Relaxed structures: Ca2MgSi2O7

In Ca2MgSi2O7, one Mg atom in 4 was replaced by Cu, Sb or Au. All runs used one cell of 48 atoms, in which the atoms and the lattice relaxed.

Ca2MgSi2O7 (P-421m), relaxed in HSE06:
{"group": "P-42_1m", "cell": {"a": 7.835, "c": 5.006}, "sites": [["Ca", "4e", 0.1696, 0.3304, 0.5033], ["Mg", "2a", 0, 0, 0], ["O", "2c", 0, 0.5, 0.1852], ["O", "4e", 0.1424, 0.6424, 0.7497], ["O", "8f", 0.0821, 0.8149, 0.2174], ["Si", "4e", 0.1407, 0.6407, 0.0689]]}

Cu substituting for Mg in Ca2MgSi2O7 (P-421m), 1 in 4, spin-polarized, relaxed in HSE06:
{"group": "I-4", "cell": {"a": 11.118, "c": 9.98}, "sites": [["Ca", "8g", 0.079, 0.2652, 0.2598], ["Ca", "8g", 0.0826, 0.2603, 0.7474], ["Cu", "2a", 0, 0, 0], ["Mg", "2b", 0, 0, 0.5], ["Mg", "4f", 0, 0.5, 0.5019], ["O", "8g", 0.0103, 0.8442, 0.9207], ["O", "8g", 0.057, 0.6357, 0.4014], ["O", "8g", 0.0613, 0.6238, 0.8825], ["O", "8g", 0.0721, 0.8693, 0.3942], ["O", "8g", 0.1019, 0.7177, 0.1301], ["O", "8g", 0.1198, 0.756, 0.6311], ["O", "8g", 0.2329, 0.2375, 0.0867], ["Si", "8g", 0.0996, 0.7404, 0.9721], ["Si", "8g", 0.1223, 0.7503, 0.4708]]}

Cu substituting for Mg in Ca2MgSi2O7 (P-421m), 1 in 4, spin-polarized, relaxed in PBEsol:
{"group": "I-4", "cell": {"a": 11.08, "c": 9.918}, "sites": [["Ca", "8g", 0.0783, 0.2648, 0.2598], ["Ca", "8g", 0.0858, 0.2606, 0.7479], ["Cu", "2a", 0, 0, 0], ["Mg", "2b", 0, 0, 0.5], ["Mg", "4f", 0, 0.5, 0.5025], ["O", "8g", 0.0028, 0.8428, 0.9245], ["O", "8g", 0.0563, 0.6362, 0.4011], ["O", "8g", 0.0602, 0.624, 0.8795], ["O", "8g", 0.0756, 0.8712, 0.3922], ["O", "8g", 0.1022, 0.7152, 0.1326], ["O", "8g", 0.1213, 0.758, 0.6338], ["O", "8g", 0.2299, 0.2355, 0.0876], ["Si", "8g", 0.0975, 0.7404, 0.9731], ["Si", "8g", 0.1236, 0.7508, 0.4715]]}

Cu substituting for Mg in Ca2MgSi2O7 (P-421m), 1 in 4, spin-polarized, relaxed in r2SCAN:
{"group": "I-4", "cell": {"a": 11.095, "c": 9.936}, "sites": [["Ca", "8g", 0.0787, 0.2636, 0.2593], ["Ca", "8g", 0.0853, 0.2599, 0.7483], ["Cu", "2a", 0, 0, 0], ["Mg", "2b", 0, 0, 0.5], ["Mg", "4f", 0, 0.5, 0.502], ["O", "8g", 0.0078, 0.8436, 0.9226], ["O", "8g", 0.0568, 0.6357, 0.4012], ["O", "8g", 0.0609, 0.6239, 0.882], ["O", "8g", 0.073, 0.87, 0.3934], ["O", "8g", 0.1033, 0.718, 0.1319], ["O", "8g", 0.1199, 0.7571, 0.6324], ["O", "8g", 0.232, 0.237, 0.0866], ["Si", "8g", 0.0992, 0.7403, 0.9729], ["Si", "8g", 0.1223, 0.7505, 0.471]]}

Au substituting for Mg in Ca2MgSi2O7 (P-421m), 1 in 4, spin-polarized, relaxed in HSE06:
{"group": "C2", "cell": {"a": 15.795, "b": 10.04, "c": 11.163, "beta": 134.84}, "sites": [["Au", "2a", 0, 0.9429, 0], ["Ca", "4c", 0.0771, 0.2397, 0.8153], ["Ca", "4c", 0.0901, 0.757, 0.8105], ["Ca", "4c", 0.2298, 0.2564, 0.6529], ["Ca", "4c", 0.2464, 0.7278, 0.6651], ["Mg", "2a", 0, 0.5035, 0], ["Mg", "2b", 0, 0.4999, 0.5], ["Mg", "2b", 0, 0.9975, 0.5], ["O", "4c", 0.0063, 0.4115, 0.1575], ["O", "4c", 0.0468, 0.9107, 0.3969], ["O", "4c", 0.0627, 0.3866, 0.4359], ["O", "4c", 0.0903, 0.6291, 0.3704], ["O", "4c", 0.1243, 0.1155, 0.6817], ["O", "4c", 0.1258, 0.9169, 0.2486], ["O", "4c", 0.1298, 0.0999, 0.0406], ["O", "4c", 0.131, 0.1408, 0.3845], ["O", "4c", 0.1401, 0.5943, 0.6985], ["O", "4c", 0.1508, 0.5941, 0.1396], ["O", "4c", 0.2196, 0.8735, 0.8037], ["O", "4c", 0.2276, 0.5809, 0.9964], ["O", "4c", 0.2295, 0.4239, 0.437], ["O", "4c", 0.2499, 0.3632, 0.882], ["Si", "4c", 0.0932, 0.4722, 0.3454], ["Si", "4c", 0.1365, 0.9814, 0.3927], ["Si", "4c", 0.2444, 0.031, 0.8363], ["Si", "4c", 0.2497, 0.5227, 0.8803]]}

Au substituting for Mg in Ca2MgSi2O7 (P-421m), 1 in 4, spin-polarized, relaxed in PBEsol:
{"group": "C2", "cell": {"a": 15.749, "b": 10.004, "c": 11.115, "beta": 134.86}, "sites": [["Au", "2a", 0, 0.942, 0], ["Ca", "4c", 0.0763, 0.2383, 0.8119], ["Ca", "4c", 0.0925, 0.7569, 0.8141], ["Ca", "4c", 0.2287, 0.257, 0.6516], ["Ca", "4c", 0.246, 0.7255, 0.6635], ["Mg", "2a", 0, 0.5035, 0], ["Mg", "2b", 0, 0.5017, 0.5], ["Mg", "2b", 0, 0.9931, 0.5], ["O", "4c", 0.0024, 0.4111, 0.1544], ["O", "4c", 0.0442, 0.9105, 0.39], ["O", "4c", 0.0616, 0.3846, 0.4361], ["O", "4c", 0.0899, 0.6305, 0.3724], ["O", "4c", 0.1225, 0.1173, 0.6777], ["O", "4c", 0.1272, 0.1013, 0.0359], ["O", "4c", 0.132, 0.144, 0.3856], ["O", "4c", 0.1323, 0.9218, 0.2499], ["O", "4c", 0.1412, 0.5951, 0.6998], ["O", "4c", 0.1516, 0.5941, 0.1444], ["O", "4c", 0.2156, 0.8719, 0.7963], ["O", "4c", 0.2277, 0.581, 0.9983], ["O", "4c", 0.2288, 0.4226, 0.4351], ["O", "4c", 0.2494, 0.8603, 0.1151], ["Si", "4c", 0.0918, 0.4721, 0.3445], ["Si", "4c", 0.1372, 0.9829, 0.3919], ["Si", "4c", 0.2431, 0.0305, 0.8323], ["Si", "4c", 0.2489, 0.0214, 0.1174]]}

Au substituting for Mg in Ca2MgSi2O7 (P-421m), 1 in 4, spin-polarized, relaxed in r2SCAN:
{"group": "C2", "cell": {"a": 15.75, "b": 10.013, "c": 11.137, "beta": 134.78}, "sites": [["Au", "2a", 0, 0.9372, 0], ["Ca", "4c", 0.0784, 0.2398, 0.8166], ["Ca", "4c", 0.0903, 0.7569, 0.8137], ["Ca", "4c", 0.2296, 0.2551, 0.6506], ["Ca", "4c", 0.2484, 0.727, 0.6678], ["Mg", "2a", 0, 0.5039, 0], ["Mg", "2b", 0, 0.5004, 0.5], ["Mg", "2b", 0, 0.9961, 0.5], ["O", "4c", 0.0059, 0.4114, 0.1569], ["O", "4c", 0.0452, 0.9102, 0.3944], ["O", "4c", 0.0628, 0.3868, 0.4361], ["O", "4c", 0.0919, 0.6304, 0.3705], ["O", "4c", 0.1239, 0.1156, 0.68], ["O", "4c", 0.1276, 0.9161, 0.2498], ["O", "4c", 0.1295, 0.1412, 0.3823], ["O", "4c", 0.1298, 0.1015, 0.0436], ["O", "4c", 0.1393, 0.5952, 0.6983], ["O", "4c", 0.1502, 0.5953, 0.1382], ["O", "4c", 0.2206, 0.8728, 0.8055], ["O", "4c", 0.23, 0.4239, 0.4363], ["O", "4c", 0.23, 0.5821, 0.9983], ["O", "4c", 0.25, 0.3628, 0.8818], ["Si", "4c", 0.0935, 0.4726, 0.3452], ["Si", "4c", 0.1358, 0.9812, 0.3919], ["Si", "4c", 0.2441, 0.0311, 0.836], ["Si", "4c", 0.25, 0.523, 0.8795]]}
